Relaxed structures: CH4N2Te

In CH4N2Te at 0.5 GPa, every N atom was replaced by P, As or Sb. Each began in the structure of CH4N2Te, and the atoms and the lattice relaxed at 0.5 GPa within its symmetry.

CH4N2Te (P21212), at 0.5 GPa, relaxed in rVV10 (VASP):
{"group": "P2_12_12", "cell": {"a": 4.285, "b": 8.031, "c": 6.089}, "sites": [["C", "2b", 0, 0.5, 0.7715], ["H", "4c", 0.1525, 0.6297, 0.4963], ["H", "4c", 0.2209, 0.7251, 0.7512], ["N", "4c", 0.1239, 0.6288, 0.6636], ["Te", "2b", 0, 0.5, 0.1174]]}

CH4N2Te (P21212), at 0.5 GPa, relaxed in LDA (our DFT code):
{"group": "P2_12_12", "cell": {"a": 4.267, "b": 7.688, "c": 5.911}, "sites": [["C", "2b", 0, 0.5, 0.7621], ["H", "4c", 0.1369, 0.6401, 0.4803], ["H", "4c", 0.1986, 0.7404, 0.7474], ["N", "4c", 0.1063, 0.6378, 0.6541], ["Te", "2b", 0, 0.5, 0.1123]]}

CH4P2Te (P21212), at 0.5 GPa, relaxed in r2SCAN+D3(BJ) (our DFT code):
{"group": "P2_12_12", "cell": {"a": 3.942, "b": 9.679, "c": 6.874}, "sites": [["C", "2b", 0, 0.5, 0.8047], ["H", "4c", 0.0075, 0.7529, 0.7497], ["H", "4c", 0.0225, 0.3706, 0.494], ["P", "4c", 0.1864, 0.3592, 0.6775], ["Te", "2b", 0, 0.5, 0.0963]]}

CH4P2Te (P21212), at 0.5 GPa, relaxed in rVV10 (VASP):
{"group": "P2_12_12", "cell": {"a": 3.931, "b": 9.641, "c": 6.852}, "sites": [["C", "2b", 0, 0.5, 0.8105], ["H", "4c", 0.0217, 0.7547, 0.7513], ["H", "4c", 0.0357, 0.3703, 0.496], ["P", "4c", 0.1893, 0.3565, 0.6847], ["Te", "2b", 0, 0.5, 0.1076]]}

CH4P2Te (P21212), at 0.5 GPa, relaxed in LDA (our DFT code):
{"group": "P2_12_12", "cell": {"a": 3.739, "b": 9.217, "c": 6.637}, "sites": [["C", "2b", 0, 0.5, 0.8098], ["H", "4c", 0.0416, 0.3681, 0.4847], ["H", "4c", 0.0565, 0.7638, 0.7483], ["P", "4c", 0.1863, 0.3492, 0.6849], ["Te", "2b", 0, 0.5, 0.1122]]}

CH4Sb2Te (P21212), at 0.5 GPa, relaxed in r2SCAN+D3(BJ) (our DFT code):
{"group": "P2_12_12", "cell": {"a": 7.225, "b": 7.308, "c": 7.271}, "sites": [["C", "2b", 0, 0.5, 0.8154], ["H", "4c", 0.1276, 0.6505, 0.4742], ["H", "4c", 0.2417, 0.8059, 0.7587], ["Sb", "4c", 0.0291, 0.7483, 0.666], ["Te", "2b", 0, 0.5, 0.0886]]}

CH4Sb2Te (P21212), at 0.5 GPa, relaxed in rVV10 (VASP):
{"group": "P2_12_12", "cell": {"a": 7.124, "b": 7.383, "c": 7.199}, "sites": [["C", "2b", 0, 0.5, 0.8135], ["H", "4c", 0.1203, 0.6642, 0.462], ["H", "4c", 0.2458, 0.8067, 0.7581], ["Sb", "4c", 0.0225, 0.7539, 0.6662], ["Te", "2b", 0, 0.5, 0.0937]]}

CH4Sb2Te (P21212), at 0.5 GPa, relaxed in LDA (our DFT code):
{"group": "P2_12_12", "cell": {"a": 6.822, "b": 7.125, "c": 6.867}, "sites": [["C", "2b", 0, 0.5, 0.8212], ["H", "4c", 0.1235, 0.6769, 0.4596], ["H", "4c", 0.2438, 0.8253, 0.7791], ["Sb", "4c", 0.0159, 0.7576, 0.6748], ["Te", "2b", 0, 0.5, 0.1122]]}

CH4Sb2Te (P21212), at 0.5 GPa, relaxed in HSE06+D3 (VASP):
{"group": "P2_12_12", "cell": {"a": 7.378, "b": 7.435, "c": 7.339}, "sites": [["C", "2b", 0, 0.5, 0.823], ["H", "4c", 0.1504, 0.3665, 0.4886], ["H", "4c", 0.1936, 0.768, 0.228], ["Sb", "4c", 0.2466, 0.4709, 0.6746], ["Te", "2b", 0, 0.5, 0.0914]]}
